Relaxed structures: BaAgI2Br

In BaAgI2Br, every Ba atom was replaced by Ca or Sr. Each began in the structure of BaAgI2Br, and the atoms and the lattice relaxed within its symmetry.

BaAgI2Br (C2), relaxed in WC (Quantum ESPRESSO) (doubtful: it relaxed to a cell whose proportions differ from the given one's by over 8%):
{"group": "C2", "cell": {"a": 14.627, "b": 10.178, "c": 4.97, "beta": 91.45}, "sites": [["Ag", "2a", 0, 0.1766, 0], ["Ag", "2a", 0, 0.7953, 0], ["Ba", "4c", 0.233, 0.5154, 0.7631], ["Br", "4c", 0.1505, 0.6972, 0.2404], ["I", "4c", 0.1055, 0.9882, 0.7284], ["I", "4c", 0.1393, 0.3133, 0.2601]]}

BaAgI2Br (C2), relaxed in r2SCAN+D3(BJ) (our DFT code):
{"group": "C2", "cell": {"a": 14.735, "b": 10.706, "c": 4.848, "beta": 90.06}, "sites": [["Ag", "2a", 0, 0.1973, 0], ["Ag", "2a", 0, 0.8213, 0], ["Ba", "4c", 0.2234, 0.4786, 0.2339], ["Br", "4c", 0.1375, 0.3122, 0.7402], ["I", "4c", 0.1096, 0.0095, 0.2657], ["I", "4c", 0.1394, 0.6904, 0.7344]]}

BaAgI2Br (C2), relaxed in HSE06 (our DFT code):
{"group": "C2", "cell": {"a": 15.026, "b": 10.913, "c": 4.88, "beta": 91.02}, "sites": [["Ag", "2a", 0, 0.1817, 0], ["Ag", "2a", 0, 0.8086, 0], ["Ba", "4c", 0.2242, 0.5237, 0.7522], ["Br", "4c", 0.135, 0.6792, 0.2417], ["I", "4c", 0.1098, 0.9931, 0.744], ["I", "4c", 0.145, 0.3089, 0.2466]]}

BaAgI2Br (C2), relaxed in PBEsol+D3(BJ) (SIESTA):
{"group": "C2", "cell": {"a": 14.299, "b": 10.07, "c": 4.885, "beta": 90.41}, "sites": [["Ag", "2a", 0, 0.2182, 0], ["Ag", "2a", 0, 0.8187, 0], ["Ba", "4c", 0.2306, 0.4834, 0.2199], ["Br", "4c", 0.1511, 0.2994, 0.7373], ["I", "4c", 0.1057, 0.0141, 0.2763], ["I", "4c", 0.1359, 0.6846, 0.7148]]}

CaAgI2Br (C2), relaxed in PBEsol (our DFT code):
{"group": "C2", "cell": {"a": 14.289, "b": 10.743, "c": 4.192, "beta": 90.4}, "sites": [["Ag", "2a", 0, 0.1868, 0], ["Ag", "2a", 0, 0.8003, 0], ["Br", "4c", 0.1241, 0.3407, 0.7355], ["Ca", "4c", 0.2186, 0.4744, 0.2327], ["I", "4c", 0.1159, 0.0005, 0.2598], ["I", "4c", 0.1572, 0.6908, 0.7443]]}

CaAgI2Br (C2), relaxed in r2SCAN+D3(BJ) (our DFT code):
{"group": "C2", "cell": {"a": 14.422, "b": 10.974, "c": 4.182, "beta": 91.25}, "sites": [["Ag", "2a", 0, 0.1876, 0], ["Ag", "2a", 0, 0.8046, 0], ["Br", "4c", 0.1247, 0.3381, 0.7255], ["Ca", "4c", 0.2149, 0.477, 0.2272], ["I", "4c", 0.119, 0.0019, 0.26], ["I", "4c", 0.1521, 0.6869, 0.7335]]}

CaAgI2Br (C2), relaxed in HSE06 (our DFT code):
{"group": "C2", "cell": {"a": 14.626, "b": 11.132, "c": 4.248, "beta": 90.0}, "sites": [["Ag", "2a", 0, 0.1847, 0], ["Ag", "2a", 0, 0.8025, 0], ["Br", "4c", 0.126, 0.3426, 0.7502], ["Ca", "4c", 0.2156, 0.4776, 0.2441], ["I", "4c", 0.119, 0, 0.2482], ["I", "4c", 0.1548, 0.6861, 0.7494]]}

CaAgI2Br (C2), relaxed in PBEsol+D3(BJ) (SIESTA):
{"group": "C2", "cell": {"a": 14.187, "b": 10.543, "c": 4.112, "beta": 93.04}, "sites": [["Ag", "2a", 0, 0.2015, 0], ["Ag", "2a", 0, 0.7939, 0], ["Br", "4c", 0.1274, 0.3336, 0.6914], ["Ca", "4c", 0.2204, 0.4751, 0.2028], ["I", "4c", 0.115, 0.0028, 0.2708], ["I", "4c", 0.1553, 0.6908, 0.7149]]}

SrAgI2Br (C2), relaxed in PBEsol (our DFT code):
{"group": "C2", "cell": {"a": 14.42, "b": 10.729, "c": 4.469, "beta": 90.19}, "sites": [["Ag", "2a", 0, 0.1886, 0], ["Ag", "2a", 0, 0.809, 0], ["Br", "4c", 0.1266, 0.3302, 0.7357], ["I", "4c", 0.1124, 0.0036, 0.2624], ["I", "4c", 0.1513, 0.6931, 0.7422], ["Sr", "4c", 0.22, 0.4742, 0.2332]]}

SrAgI2Br (C2), relaxed in WC (Quantum ESPRESSO):
{"group": "C2", "cell": {"a": 14.469, "b": 10.713, "c": 4.473, "beta": 90.13}, "sites": [["Ag", "2a", 0, 0.1899, 0], ["Ag", "2a", 0, 0.8096, 0], ["Br", "4c", 0.1285, 0.3286, 0.7355], ["I", "4c", 0.112, 0.0042, 0.264], ["I", "4c", 0.1511, 0.693, 0.7414], ["Sr", "4c", 0.2208, 0.4743, 0.2324]]}

SrAgI2Br (C2), relaxed in r2SCAN+D3(BJ) (our DFT code):
{"group": "C2", "cell": {"a": 14.601, "b": 10.942, "c": 4.452, "beta": 90.82}, "sites": [["Ag", "2a", 0, 0.188, 0], ["Ag", "2a", 0, 0.81, 0], ["Br", "4c", 0.1241, 0.331, 0.727], ["I", "4c", 0.1146, 0.0045, 0.2634], ["I", "4c", 0.1493, 0.6916, 0.7361], ["Sr", "4c", 0.2178, 0.4739, 0.229]]}

SrAgI2Br (C2), relaxed in HSE06 (our DFT code):
{"group": "C2", "cell": {"a": 14.844, "b": 11.052, "c": 4.527, "beta": 90.43}, "sites": [["Ag", "2a", 0, 0.1926, 0], ["Ag", "2a", 0, 0.8139, 0], ["Br", "4c", 0.1257, 0.6638, 0.2494], ["I", "4c", 0.1142, 0.9972, 0.7466], ["I", "4c", 0.153, 0.3088, 0.2463], ["Sr", "4c", 0.2201, 0.527, 0.7552]]}

SrAgI2Br (C2), relaxed in PBEsol+D3(BJ) (SIESTA):
{"group": "C2", "cell": {"a": 14.27, "b": 10.539, "c": 4.378, "beta": 92.56}, "sites": [["Ag", "2a", 0, 0.2045, 0], ["Ag", "2a", 0, 0.8035, 0], ["Br", "4c", 0.1311, 0.321, 0.699], ["I", "4c", 0.1116, 0.0062, 0.2716], ["I", "4c", 0.148, 0.6922, 0.71], ["Sr", "4c", 0.2208, 0.4766, 0.2065]]}

SrAgI2Br (C2), held on the lattice of BaAgI2Br, relaxed in r2SCAN (our DFT code):
{"group": "C2", "cell": {"a": 14.926, "b": 10.805, "c": 4.883, "beta": 90.6}, "sites": [["Ag", "2a", 0, 0.1855, 0], ["Ag", "2a", 0, 0.8071, 0], ["Br", "4c", 0.1347, 0.6698, 0.2395], ["I", "4c", 0.1134, 0.9927, 0.7484], ["I", "4c", 0.1496, 0.3089, 0.2418], ["Sr", "4c", 0.2267, 0.5323, 0.7541]]}

SrAgI2Br (C2), held on the lattice of BaAgI2Br, relaxed in PBEsol (our DFT code):
{"group": "C2", "cell": {"a": 14.592, "b": 10.194, "c": 4.955, "beta": 91.27}, "sites": [["Ag", "2a", 0, 0.1858, 0], ["Ag", "2a", 0, 0.7946, 0], ["Br", "4c", 0.1499, 0.686, 0.2296], ["I", "4c", 0.1082, 0.991, 0.7386], ["I", "4c", 0.147, 0.313, 0.2507], ["Sr", "4c", 0.2366, 0.5198, 0.7625]]}

SrAgI2Br (C2), held on the lattice of BaAgI2Br, relaxed in r2SCAN+D3(BJ) (our DFT code):
{"group": "C2", "cell": {"a": 14.723, "b": 10.724, "c": 4.846, "beta": 90.08}, "sites": [["Ag", "2a", 0, 0.1939, 0], ["Ag", "2a", 0, 0.8137, 0], ["Br", "4c", 0.1338, 0.3287, 0.7497], ["I", "4c", 0.1137, 0.0071, 0.2565], ["I", "4c", 0.1487, 0.6907, 0.7512], ["Sr", "4c", 0.2252, 0.4696, 0.2391]]}

SrAgI2Br (C2), held on the lattice of BaAgI2Br, relaxed in HSE06 (our DFT code):
{"group": "C2", "cell": {"a": 15.054, "b": 10.873, "c": 4.886, "beta": 91.06}, "sites": [["Ag", "2a", 0, 0.1894, 0], ["Ag", "2a", 0, 0.8075, 0], ["Br", "4c", 0.1343, 0.6649, 0.2304], ["I", "4c", 0.1135, 0.9938, 0.7562], ["I", "4c", 0.1522, 0.3086, 0.2349], ["Sr", "4c", 0.2278, 0.5342, 0.7472]]}

SrAgI2Br (C2), held on the lattice of BaAgI2Br, relaxed in PBEsol+D3(BJ) (SIESTA):
{"group": "C2", "cell": {"a": 14.299, "b": 10.068, "c": 4.886, "beta": 90.41}, "sites": [["Ag", "2a", 0, 0.2185, 0], ["Ag", "2a", 0, 0.8106, 0], ["Br", "4c", 0.1534, 0.3075, 0.7514], ["I", "4c", 0.1076, 0.0111, 0.2708], ["I", "4c", 0.1442, 0.6836, 0.727], ["Sr", "4c", 0.2362, 0.4832, 0.2215]]}
